Relaxed structures: Mg3ZnO4

One point defect at a time was put into Mg3ZnO4: Mg vacancy (site 1 of 2); Zn vacancy. The perfect cell has 32 atoms. Its lattice was held, and the atoms relaxed.

A neutral Mg vacancy (site 1 of 2) in Mg3ZnO4 (R-3m), 32-atom cell, spin-polarized, relaxed in LDA (VASP):
{"group": "R-3m", "cell": {"a": 5.916, "c": 28.881}, "sites": [["Mg", "6c", 0, 0, 0.2483], ["Mg", "9e", 0, 0.5, 0], ["Mg", "18h", 0.0058, 0.5029, 0.747], ["O", "6c", 0, 0, 0.1238], ["O", "6c", 0, 0, 0.375], ["O", "18h", 0.0022, 0.5011, 0.1247], ["O", "18h", 0.0169, 0.5085, 0.3771], ["Zn", "3b", 0, 0, 0.5], ["Zn", "9d", 0, 0.5, 0.5]]}

A neutral Zn vacancy in Mg3ZnO4 (R-3m), 32-atom cell, spin-polarized, relaxed in LDA (VASP):
{"group": "R-3m", "cell": {"a": 5.916, "c": 28.881}, "sites": [["Mg", "3a", 0, 0, 0], ["Mg", "6c", 0, 0, 0.2516], ["Mg", "9e", 0, 0.5, 0], ["Mg", "18h", 0.005, 0.5025, 0.2484], ["O", "6c", 0, 0, 0.1234], ["O", "6c", 0, 0, 0.3761], ["O", "18h", 0.0005, 0.5002, 0.6254], ["O", "18h", 0.0189, 0.5094, 0.8762], ["Zn", "9d", 0, 0.5, 0.5]]}
